Relaxed structures: NbNiB2

The amount of Al in NbNiB2 was varied, by putting it in place of one Ni atom in cells of 32 and 16 atoms. In each cell the atoms and the lattice relaxed.

NbNiB2 (Pnma), relaxed in r2SCAN+SOC:
{"group": "Pnma", "cell": {"a": 5.997, "b": 3.125, "c": 8.159}, "sites": [["B", "4c", 0.1724, 0.25, 0.1687], ["B", "4c", 0.2391, 0.25, 0.5767], ["Nb", "4c", 0.1322, 0.25, 0.8674], ["Ni", "4c", 0.0003, 0.75, 0.615]]}

NbNiB2 (Pnma), relaxed in HSE06:
{"group": "Pnma", "cell": {"a": 5.981, "b": 3.112, "c": 8.129}, "sites": [["B", "4c", 0.1738, 0.25, 0.1678], ["B", "4c", 0.2406, 0.25, 0.5757], ["Nb", "4c", 0.1318, 0.25, 0.8671], ["Ni", "4c", 0.0015, 0.25, 0.3841]]}

NbNiB2 (Pnma), relaxed in HSE12s:
{"group": "Pnma", "cell": {"a": 5.969, "b": 3.105, "c": 8.11}, "sites": [["B", "4c", 0.1742, 0.25, 0.1678], ["B", "4c", 0.2412, 0.25, 0.5755], ["Nb", "4c", 0.1321, 0.25, 0.8672], ["Ni", "4c", 0.0017, 0.25, 0.3841]]}

Al substituting for Ni in NbNiB2 (Pnma), 12.5% Al, relaxed in r2SCAN:
32
Lattice="0 -6.2338 0 6.0612 -3.1169 0.0047 0.0064 3.1169 8.1769" pbc="T T T"
B 1.593 -3.9 0.621
B 1.593 -0.775 0.621
Ni 3.019 -5.455 0.94
Ni 3.04 -2.338 0.94
Nb 5.264 -7.006 1.068
Nb 5.264 -3.903 1.068
B 1.068 -2.338 1.329
B 1.042 -5.455 1.372
B 4.011 -5.455 2.713
B 4.069 -2.338 2.689
Nb 2.21 -3.886 3.018
Nb 2.21 -0.79 3.018
Ni 6.043 -2.338 3.145
Al 6.058 -5.455 3.239
B 4.56 -7.023 3.451
B 4.56 -3.886 3.451
B 1.446 0.779 4.722
B 1.541 -2.338 4.792
Ni 0.025 -3.873 5.009
Ni 0.025 -0.802 5.009
Nb 3.814 -5.455 5.179
Nb 3.884 -2.338 5.176
B 1.995 -3.906 5.483
B 1.995 -0.769 5.483
B 5.023 -3.901 6.8
B 5.023 -0.774 6.8
Nb 0.815 -2.338 7.098
Nb 0.817 0.779 7.104
Ni 3.043 -3.892 7.232
Ni 3.043 -0.783 7.232
B 4.491 -2.338 7.544
B 4.5 -5.455 7.559

Al substituting for Ni in NbNiB2 (Pnma), 12.5% Al, relaxed in PBEsol:
32
Lattice="0 -6.2187 0 6.0328 -3.1093 0.0045 0.0061 3.1093 8.1389" pbc="T T T"
B 1.584 -3.891 0.615
B 1.584 -0.773 0.615
Ni 3.006 -5.441 0.937
Ni 3.025 -2.332 0.935
Nb 5.237 -6.99 1.064
Nb 5.237 -3.893 1.064
B 1.06 -2.332 1.319
B 1.034 -5.441 1.367
B 3.991 -5.441 2.703
B 4.049 -2.332 2.678
Nb 2.202 -3.876 3.003
Nb 2.202 -0.788 3.003
Ni 6.016 -2.332 3.13
Al 6.034 -5.441 3.218
B 4.538 -7.006 3.439
B 4.538 -3.876 3.439
B 1.439 0.777 4.696
B 1.536 -2.332 4.768
Ni 0.023 -3.865 4.988
Ni 0.023 -0.799 4.988
Nb 3.794 -5.441 5.157
Nb 3.864 -2.332 5.152
B 1.987 -3.897 5.456
B 1.987 -0.767 5.456
B 5.001 -3.892 6.768
B 5.001 -0.772 6.768
Nb 0.811 -2.332 7.064
Nb 0.812 0.777 7.069
Ni 3.028 -3.881 7.199
Ni 3.028 -0.783 7.199
B 4.479 -5.441 7.526
B 4.471 -2.332 7.512

Al substituting for Ni in NbNiB2 (Pnma), 12.5% Al, relaxed in r2SCAN+SOC:
32
Lattice="0 -6.2335 0 6.0616 -3.1168 0.0048 0.0066 3.1168 8.1772" pbc="T T T"
B 1.594 -3.9 0.621
B 1.594 -0.775 0.621
Ni 3.02 -5.454 0.94
Ni 3.04 -2.338 0.94
Nb 5.265 -7.006 1.068
Nb 5.265 -3.903 1.068
B 1.068 -2.338 1.329
B 1.042 -5.454 1.372
B 4.011 -5.454 2.713
B 4.07 -2.338 2.69
Nb 2.21 -3.886 3.018
Nb 2.21 -0.789 3.018
Ni 6.044 -2.338 3.145
Al 6.058 -5.454 3.239
B 4.56 -7.023 3.451
B 4.56 -3.886 3.451
B 1.446 0.779 4.722
B 1.542 -2.338 4.792
Ni 0.025 -3.873 5.009
Ni 0.025 -0.802 5.009
Nb 3.814 -5.454 5.18
Nb 3.884 -2.338 5.176
B 1.995 -3.906 5.483
B 1.995 -0.769 5.483
B 5.023 -3.901 6.8
B 5.023 -0.774 6.8
Nb 0.814 -2.338 7.099
Nb 0.817 0.779 7.104
Ni 3.043 -3.892 7.233
Ni 3.043 -0.783 7.233
B 4.492 -2.338 7.544
B 4.5 -5.454 7.559

Al substituting for Ni in NbNiB2 (Pnma), 12.5% Al, relaxed in HSE06:
32
Lattice="0 -6.2138 0 6.0456 -3.1069 0.0098 0.0133 3.1069 8.1406" pbc="T T T"
B 1.58 -3.888 0.611
B 1.58 -0.772 0.611
Ni 3.021 -5.437 0.949
Ni 3.039 -2.33 0.95
Nb 5.249 -6.983 1.068
Nb 5.249 -3.891 1.068
B 1.07 -2.33 1.318
B 1.046 -5.437 1.36
B 4.002 -5.437 2.712
B 4.068 -2.33 2.684
Nb 2.207 -3.873 3.01
Nb 2.207 -0.787 3.01
Ni 6.037 -2.33 3.126
Al 6.047 -5.437 3.231
B 4.545 -6.998 3.443
B 4.545 -3.877 3.443
B 1.456 0.777 4.693
B 1.555 -2.33 4.768
Ni 0.024 -3.853 4.99
Ni 0.024 -0.807 4.99
Nb 3.808 -5.437 5.159
Nb 3.884 -2.33 5.156
B 1.99 -3.895 5.453
B 1.99 -0.766 5.453
B 5.008 -3.888 6.782
B 5.008 -0.772 6.782
Nb 0.819 -2.33 7.067
Nb 0.825 0.777 7.074
Ni 3.03 -3.881 7.191
Ni 3.03 -0.78 7.191
B 4.505 -5.437 7.539
B 4.494 -2.33 7.523

Al substituting for Ni in NbNiB2 (Pnma), 25% Al, relaxed in r2SCAN:
16
Lattice="0 -3.1074 0 -6.1266 0 0.005 0.0063 0 -8.1986" pbc="T T T"
B -4.489 -0.777 -7.588
Ni -3.044 -2.331 -7.263
Nb -0.778 -0.777 -7.142
B -5.029 -2.331 -6.872
B -2.087 -2.331 -5.499
Nb -3.925 -0.777 -5.168
Al -0.02 -2.331 -4.964
B -1.577 -0.777 -4.756
B -4.586 -2.331 -3.385
Ni -6.088 -0.777 -3.191
Nb -2.23 -2.331 -3.005
B -4.109 -0.777 -2.683
B -1.058 -0.777 -1.382
Nb -5.308 -2.331 -1.066
Ni -3.051 -0.777 -0.954
B -1.583 -2.331 -0.631

Al substituting for Ni in NbNiB2 (Pnma), 25% Al, relaxed in PBEsol:
16
Lattice="0 -3.1001 0 -6.0986 0 0.003 0.0036 0 -8.1593" pbc="T T T"
B -4.473 -0.775 -7.556
Ni -3.032 -2.325 -7.227
Nb -0.779 -0.775 -7.109
B -5.011 -2.325 -6.843
B -2.079 -2.325 -5.47
Nb -3.903 -0.775 -5.143
Al -0.017 -2.325 -4.945
B -1.571 -0.775 -4.729
B -4.566 -2.325 -3.373
Ni -6.064 -0.775 -3.174
Nb -2.223 -2.325 -2.991
B -4.09 -0.775 -2.671
B -1.052 -0.775 -1.378
Nb -5.286 -2.325 -1.065
Ni -3.039 -0.775 -0.95
B -1.577 -2.325 -0.625

Al substituting for Ni in NbNiB2 (Pnma), 25% Al, relaxed in r2SCAN+SOC:
16
Lattice="0 -3.1074 0 -6.1269 0 0.0043 0.0053 0 -8.1987" pbc="T T T"
B -4.49 -0.777 -7.588
Ni -3.045 -2.331 -7.263
Nb -0.778 -0.777 -7.142
B -5.03 -2.331 -6.873
B -2.087 -2.331 -5.499
Nb -3.926 -0.777 -5.168
Al -0.02 -2.331 -4.964
B -1.578 -0.777 -4.757
B -4.586 -2.331 -3.386
Ni -6.089 -0.777 -3.192
Nb -2.231 -2.331 -3.006
B -4.109 -0.777 -2.683
B -1.058 -0.777 -1.382
Nb -5.309 -2.331 -1.067
Ni -3.052 -0.777 -0.954
B -1.583 -2.331 -0.631

Al substituting for Ni in NbNiB2 (Pnma), 25% Al, relaxed in HSE06:
16
Lattice="0 -3.0986 0 -6.1109 0 0.0014 0.0015 0 -8.1593" pbc="T T T"
B -4.493 -0.775 -7.562
Ni -3.032 -2.324 -7.221
Nb -0.784 -0.775 -7.106
B -5.015 -2.324 -6.849
B -2.085 -2.324 -5.465
Nb -3.913 -0.775 -5.144
Al -0.02 -2.324 -4.939
B -1.578 -0.775 -4.731
B -4.566 -2.324 -3.376
Ni -6.079 -0.775 -3.186
Nb -2.224 -2.324 -2.99
B -4.103 -0.775 -2.68
B -1.065 -0.775 -1.369
Nb -5.294 -2.324 -1.065
Ni -3.056 -0.775 -0.96
B -1.568 -2.324 -0.621

Al substituting for Ni in NbNiB2 (Pnma), 25% Al, relaxed in HSE12s:
16
Lattice="0 -3.0928 0 -6.0993 0 0 -0.0004 0 -8.1403" pbc="T T T"
B -4.491 -0.773 -7.548
Ni -3.027 -2.32 -7.205
Nb -0.788 -0.773 -7.088
B -5.006 -2.32 -6.836
B -2.083 -2.32 -5.454
Nb -3.905 -0.773 -5.134
Al -0.021 -2.32 -4.924
B -1.577 -0.773 -4.719
B -4.553 -2.32 -3.37
Ni -6.068 -0.773 -3.185
Nb -2.22 -2.32 -2.983
B -4.097 -0.773 -2.674
B -1.066 -0.773 -1.365
Nb -5.283 -2.32 -1.062
Ni -3.052 -0.773 -0.958
B -1.562 -2.32 -0.619
